Relaxed structures: LaRu2Si2

In LaRu2Si2, one Si atom in 10 was replaced by Ni or Ge. All runs used one cell of 25 atoms, in which the atoms and the lattice relaxed.

Ni substituting for Si in LaRu2Si2 (I4/mmm), 1 in 10, relaxed in PBEsol (VASP):
{"group": "I4", "cell": {"a": 9.392, "c": 9.719}, "sites": [["La", "2a", 0, 0, 0.5988], ["La", "8c", 0.1, 0.7024, 0.1031], ["Ni", "2a", 0, 0, 0.201], ["Ru", "4b", 0, 0.5, 0.3531], ["Ru", "8c", 0.0981, 0.1956, 0.3491], ["Ru", "8c", 0.0992, 0.1998, 0.8505], ["Si", "2a", 0, 0, 0.9685], ["Si", "8c", 0.0998, 0.7012, 0.4638], ["Si", "8c", 0.1012, 0.6989, 0.7399]]}

Ge substituting for Si in LaRu2Si2 (I4/mmm), 1 in 10, relaxed in PBEsol (VASP):
{"group": "I4", "cell": {"a": 9.404, "c": 9.87}, "sites": [["Ge", "2a", 0, 0, 0.2289], ["La", "2a", 0, 0, 0.6005], ["La", "8c", 0.1002, 0.6989, 0.0999], ["Ru", "4b", 0, 0.5, 0.3508], ["Ru", "8c", 0.1002, 0.2005, 0.8495], ["Ru", "8c", 0.1008, 0.2015, 0.3521], ["Si", "2a", 0, 0, 0.957], ["Si", "8c", 0.1001, 0.6999, 0.4629], ["Si", "8c", 0.1002, 0.6995, 0.7385]]}
